Relaxed structures: BaGa4

Films of BaGa4 with (100) faces were cut to different thicknesses. Each has the bulk's composition, and bare surfaces. The in-plane lattice was held at the bulk's, and all atoms relaxed.

BaGa4 (I4/mmm), relaxed in r2SCAN:
{"group": "I4/mmm", "cell": {"a": 4.571, "c": 10.704}, "sites": [["Ba", "2a", 0, 0, 0], ["Ga", "4d", 0, 0.5, 0.25], ["Ga", "4e", 0, 0, 0.3784]]}

BaGa4 (I4/mmm), relaxed in r2SCAN+SOC:
{"group": "I4/mmm", "cell": {"a": 4.57, "c": 10.703}, "sites": [["Ba", "2a", 0, 0, 0], ["Ga", "4d", 0, 0.5, 0.25], ["Ga", "4e", 0, 0, 0.3784]]}

The (100) surface of BaGa4 (I4/mmm), 6.8 Å film, relaxed in r2SCAN:
15
Lattice="10.705 0 0 0 4.5709 0 0 0 17.5379" pbc="T T F"
Ga 2.641 0 6.348
Ga 8.064 0 6.348
Ba 5.352 2.285 6.321
Ga 1.346 2.285 6.454
Ga 9.359 2.285 6.454
Ba 0 0 8.769
Ga 3.996 0 8.769
Ga 6.709 0 8.769
Ga 2.6 2.285 8.769
Ga 8.105 2.285 8.769
Ga 1.346 2.285 11.084
Ga 9.359 2.285 11.084
Ga 2.641 0 11.19
Ga 8.064 0 11.19
Ba 5.352 2.285 11.217

The (100) surface of BaGa4 (I4/mmm), 6.8 Å film, relaxed in PBEsol:
15
Lattice="10.5563 0 0 0 4.5379 0 0 0 17.5379" pbc="T T F"
Ga 2.628 0 6.378
Ga 7.928 0 6.378
Ba 5.278 2.269 6.365
Ga 1.321 2.269 6.456
Ga 9.236 2.269 6.456
Ba 0 0 8.769
Ga 3.946 0 8.769
Ga 6.61 0 8.769
Ga 2.553 2.269 8.769
Ga 8.004 2.269 8.769
Ga 1.321 2.269 11.082
Ga 9.236 2.269 11.082
Ga 2.628 0 11.16
Ga 7.928 0 11.16
Ba 5.278 2.269 11.173

The (100) surface of BaGa4 (I4/mmm), 6.8 Å film, relaxed in r2SCAN+SOC:
15
Lattice="10.7023 0 0 0 4.5705 0 0 0 17.5379" pbc="T T F"
Ga 2.64 0 6.35
Ga 8.062 0 6.35
Ba 5.351 2.285 6.321
Ga 1.346 2.285 6.454
Ga 9.356 2.285 6.454
Ba 0 0 8.769
Ga 3.995 0 8.769
Ga 6.707 0 8.769
Ga 2.599 2.285 8.769
Ga 8.103 2.285 8.769
Ga 1.346 2.285 11.084
Ga 9.356 2.285 11.084
Ga 2.64 0 11.188
Ga 8.062 0 11.188
Ba 5.351 2.285 11.217

The (100) surface of BaGa4 (I4/mmm), 9.1 Å film, relaxed in r2SCAN:
20
Lattice="10.705 0 0 0 4.5709 0 0 0 19.8068" pbc="T T F"
Ba 5.352 2.285 6.303
Ga 2.623 0 6.362
Ga 8.082 0 6.362
Ga 1.308 2.285 6.491
Ga 9.397 2.285 6.491
Ga 4.026 0 8.655
Ga 6.679 0 8.655
Ba 0 0 8.809
Ga 2.611 2.285 8.761
Ga 8.094 2.285 8.761
Ga 2.742 0 11.045
Ga 7.963 0 11.045
Ba 5.352 2.285 10.998
Ga 1.326 2.285 11.152
Ga 9.379 2.285 11.152
Ga 4.044 0 13.316
Ga 6.661 0 13.316
Ga 2.729 2.285 13.445
Ga 7.976 2.285 13.445
Ba 0 0 13.504

The (100) surface of BaGa4 (I4/mmm), 9.1 Å film, relaxed in PBEsol:
20
Lattice="10.5563 0 0 0 4.5379 0 0 0 19.8068" pbc="T T F"
Ga 2.616 0 6.377
Ga 7.94 0 6.377
Ba 5.278 2.269 6.359
Ga 1.296 2.269 6.502
Ga 9.26 2.269 6.502
Ga 3.976 0 8.675
Ga 6.58 0 8.675
Ba 0 0 8.81
Ga 2.574 2.269 8.769
Ga 7.983 2.269 8.769
Ga 2.704 0 11.037
Ga 7.852 0 11.037
Ba 5.278 2.269 10.997
Ga 1.302 2.269 11.132
Ga 9.254 2.269 11.132
Ga 3.982 0 13.305
Ga 6.574 0 13.305
Ba 0 0 13.448
Ga 2.662 2.269 13.43
Ga 7.894 2.269 13.43

The (100) surface of BaGa4 (I4/mmm), 9.1 Å film, relaxed in r2SCAN+SOC:
20
Lattice="10.7023 0 0 0 4.5705 0 0 0 19.8068" pbc="T T F"
Ba 5.351 2.285 6.304
Ga 2.622 0 6.363
Ga 8.08 0 6.363
Ga 1.308 2.285 6.491
Ga 9.394 2.285 6.491
Ga 4.025 0 8.655
Ga 6.677 0 8.655
Ba 0 0 8.809
Ga 2.61 2.285 8.762
Ga 8.092 2.285 8.762
Ga 2.741 0 11.045
Ga 7.961 0 11.045
Ba 5.351 2.285 10.998
Ga 1.326 2.285 11.151
Ga 9.376 2.285 11.151
Ga 4.043 0 13.316
Ga 6.659 0 13.316
Ga 2.729 2.285 13.444
Ga 7.973 2.285 13.444
Ba 0 0 13.503

The (100) surface of BaGa4 (I4/mmm), 11.3 Å film, relaxed in r2SCAN:
25
Lattice="10.705 0 0 0 4.5709 0 0 0 22.0758" pbc="T T F"
Ga 2.584 0 6.389
Ga 8.121 0 6.389
Ba 5.352 2.285 6.37
Ga 1.326 2.285 6.465
Ga 9.379 2.285 6.465
Ga 4.036 0 8.676
Ga 6.669 0 8.676
Ga 2.662 2.285 8.742
Ga 8.043 2.285 8.742
Ba 0 0 8.773
Ga 2.699 0 11.038
Ga 8.006 0 11.038
Ga 1.33 2.285 11.038
Ba 5.352 2.285 11.038
Ga 9.375 2.285 11.038
Ba 0 0 13.302
Ga 2.662 2.285 13.334
Ga 8.043 2.285 13.334
Ga 4.036 0 13.399
Ga 6.669 0 13.399
Ga 1.326 2.285 15.611
Ga 9.379 2.285 15.611
Ga 2.584 0 15.687
Ga 8.121 0 15.687
Ba 5.352 2.285 15.706

The (100) surface of BaGa4 (I4/mmm), 11.3 Å film, relaxed in PBEsol:
25
Lattice="10.5563 0 0 0 4.5379 0 0 0 22.0758" pbc="T T F"
Ga 2.574 0 6.419
Ga 7.983 0 6.419
Ba 5.278 2.269 6.429
Ga 1.306 2.269 6.483
Ga 9.25 2.269 6.483
Ga 3.982 0 8.703
Ga 6.574 0 8.703
Ba 0 0 8.796
Ga 2.616 2.269 8.755
Ga 7.941 2.269 8.755
Ga 2.665 0 11.038
Ga 7.892 0 11.038
Ga 1.306 2.269 11.038
Ba 5.278 2.269 11.038
Ga 9.251 2.269 11.038
Ba 0 0 13.28
Ga 2.616 2.269 13.321
Ga 7.941 2.269 13.321
Ga 3.982 0 13.373
Ga 6.574 0 13.373
Ga 1.306 2.269 15.592
Ba 5.278 2.269 15.647
Ga 9.25 2.269 15.592
Ga 2.574 0 15.657
Ga 7.983 0 15.657

The (100) surface of BaGa4 (I4/mmm), 11.3 Å film, relaxed in r2SCAN+SOC:
25
Lattice="10.7023 0 0 0 4.5705 0 0 0 22.0758" pbc="T T F"
Ga 2.583 0 6.388
Ga 8.12 0 6.388
Ba 5.351 2.285 6.373
Ga 1.326 2.285 6.467
Ga 9.376 2.285 6.467
Ga 4.035 0 8.676
Ga 6.667 0 8.676
Ga 2.662 2.285 8.743
Ga 8.041 2.285 8.743
Ba 0 0 8.774
Ga 2.699 0 11.038
Ga 8.004 0 11.038
Ga 1.33 2.285 11.038
Ba 5.351 2.285 11.038
Ga 9.372 2.285 11.038
Ba 0 0 13.302
Ga 2.662 2.285 13.333
Ga 8.041 2.285 13.333
Ga 4.035 0 13.4
Ga 6.667 0 13.4
Ga 1.326 2.285 15.609
Ga 9.376 2.285 15.609
Ga 2.583 0 15.688
Ga 8.12 0 15.688
Ba 5.351 2.285 15.703

The (100) surface of BaGa4 (I4/mmm), 13.6 Å film, relaxed in r2SCAN:
30
Lattice="10.705 0 0 0 4.5709 0 0 0 24.3447" pbc="T T F"
Ga 2.593 0 6.38
Ga 8.112 0 6.38
Ba 5.352 2.285 6.369
Ga 1.306 2.285 6.476
Ga 9.399 2.285 6.476
Ga 4.033 0 8.637
Ga 6.672 0 8.637
Ga 2.65 2.285 8.749
Ga 8.055 2.285 8.749
Ba 0 0 8.8
Ga 2.689 0 11.02
Ga 8.016 0 11.02
Ba 5.352 2.285 10.996
Ga 1.307 2.285 11.059
Ga 9.398 2.285 11.059
Ba 0 0 13.348
Ga 4.045 0 13.286
Ga 6.66 0 13.286
Ga 2.663 2.285 13.325
Ga 8.042 2.285 13.325
Ba 5.352 2.285 15.545
Ga 2.703 0 15.596
Ga 8.002 0 15.596
Ga 1.319 2.285 15.707
Ga 9.386 2.285 15.707
Ga 4.046 0 17.869
Ga 6.659 0 17.869
Ba 0 0 17.976
Ga 2.759 2.285 17.964
Ga 7.946 2.285 17.964

The (100) surface of BaGa4 (I4/mmm), 13.6 Å film, relaxed in PBEsol:
30
Lattice="10.5563 0 0 0 4.5379 0 0 0 24.3447" pbc="T T F"
Ga 2.579 0 6.422
Ga 7.978 0 6.422
Ba 5.278 2.269 6.449
Ga 1.289 2.269 6.507
Ga 9.267 2.269 6.507
Ga 3.98 0 8.68
Ga 6.576 0 8.68
Ba 0 0 8.828
Ga 2.608 2.269 8.772
Ga 7.948 2.269 8.772
Ga 2.652 0 11.028
Ga 7.904 0 11.028
Ba 5.278 2.269 11.015
Ga 1.285 2.269 11.064
Ga 9.272 2.269 11.064
Ba 0 0 13.33
Ga 3.994 0 13.281
Ga 6.563 0 13.281
Ga 2.626 2.269 13.316
Ga 7.93 2.269 13.316
Ba 5.278 2.269 15.517
Ga 2.67 0 15.572
Ga 7.886 0 15.572
Ga 1.298 2.269 15.665
Ga 9.258 2.269 15.665
Ga 3.989 0 17.838
Ga 6.568 0 17.838
Ba 0 0 17.895
Ga 2.699 2.269 17.922
Ga 7.857 2.269 17.922

The (100) surface of BaGa4 (I4/mmm), 13.6 Å film, relaxed in r2SCAN+SOC:
30
Lattice="10.7023 0 0 0 4.5705 0 0 0 24.3447" pbc="T T F"
Ga 2.592 0 6.381
Ga 8.11 0 6.381
Ba 5.351 2.285 6.369
Ga 1.306 2.285 6.477
Ga 9.396 2.285 6.477
Ga 4.032 0 8.638
Ga 6.67 0 8.638
Ba 0 0 8.8
Ga 2.649 2.285 8.75
Ga 8.053 2.285 8.75
Ga 2.688 0 11.019
Ga 8.014 0 11.019
Ba 5.351 2.285 10.997
Ga 1.307 2.285 11.059
Ga 9.395 2.285 11.059
Ba 0 0 13.348
Ga 4.044 0 13.285
Ga 6.658 0 13.285
Ga 2.663 2.285 13.325
Ga 8.04 2.285 13.325
Ba 5.351 2.285 15.545
Ga 2.702 0 15.595
Ga 8 0 15.595
Ga 1.319 2.285 15.707
Ga 9.383 2.285 15.707
Ga 4.045 0 17.868
Ga 6.657 0 17.868
Ba 0 0 17.976
Ga 2.759 2.285 17.963
Ga 7.943 2.285 17.963
